Tetragonal Ba2SrCaAg from first principles

The starting structure is a calculated one from the Alexandria database (agm001619186).

Our DFT code relaxed the cell in r2SCAN, with our DFT code's soft PAW datasets, plane waves to 500 eV, Gaussian smearing of 0.1 eV. A copy was also relaxed with the hybrid HSE06 (our DFT code), PBEsol (our DFT code) and the hybrid HISS+SOC (our DFT code).

Computing times, on virtual CPUs of a shared AMD EPYC server
Method | k-points | One run
r2SCAN (our DFT code) | 6×6×6 | 68 s on 1 CPU
r2SCAN (VASP) | 6×6×6 | not given
PBEsol (our DFT code) | 6×6×6 | 35 s on 1 CPU
MS0 (VASP) | 6×6×6 | not given
r2SCAN+SOC (our DFT code) | 6×6×6 | 1.7 min on 2 CPUs
HISS+SOC (our DFT code) | 5×5×5 | 1.8 min on 12 CPUs
HSE06 (our DFT code) | 5×5×5 | 36 s on 4 CPUs
One run is the wall time to compute the 5-atom cell from scratch, at fixed geometry with those k-points, plus any analysis of its bands, orbitals and charges, which differs between methods.

HSE06 tends to make a metal's bands too wide and its moments too large, so a GGA is often nearer to measurement. HISS+SOC tends to make a metal's bands too wide and its moments too large, so a GGA is often nearer to measurement. HISS is a doubly range-separated hybrid on PBE, with exact exchange only at middle range. The density of states is a broadened average over interpolated bands, and can be 20% or more from the value at the Fermi level itself.

data_Ba2SrCaAg
_symmetry_space_group_name_H-M 'P4/mmm'
_symmetry_Int_Tables_number 123
_cell_length_a 6.53
_cell_length_b 6.53
_cell_length_c 6.064
_cell_angle_alpha 90
_cell_angle_beta 90
_cell_angle_gamma 90
loop_
_atom_site_label
_atom_site_fract_x
_atom_site_fract_y
_atom_site_fract_z
Ca1 0.5 0.5 0
Sr1 0 0 0
Ag1 0.5 0.5 0.5
Ba1 0 0.5 0.5

Property | Method and value
Formation energy (eV/atom) | r2SCAN gives −0.066, HSE06 gives −0.063, PBEsol gives −0.049
Volume per atom (Å³) | r2SCAN gives 51.72, HSE06 gives 53.07, PBEsol gives 48.50, HISS+SOC gives 53.68
Bulk modulus (GPa) | HSE06 gives 14, PBEsol gives 17
Density of states at E_F (states/eV per atom) | r2SCAN gives 0.98, HSE06 gives 0.97, PBEsol gives 0.93, HISS+SOC gives 1.00
Shear modulus (GPa) | HSE06 gives 7, PBEsol gives 8
Debye temperature from elasticity (K) | HSE06 gives 134, PBEsol gives 141
Highest phonon at Γ (cm⁻¹) | r2SCAN gives 182, HSE06 gives 184, PBEsol gives 191

It has no band gap in r2SCAN. It has none in HISS+SOC or HSE06 either.

At 0 K, r2SCAN finds no imaginary vibration at the zone centre.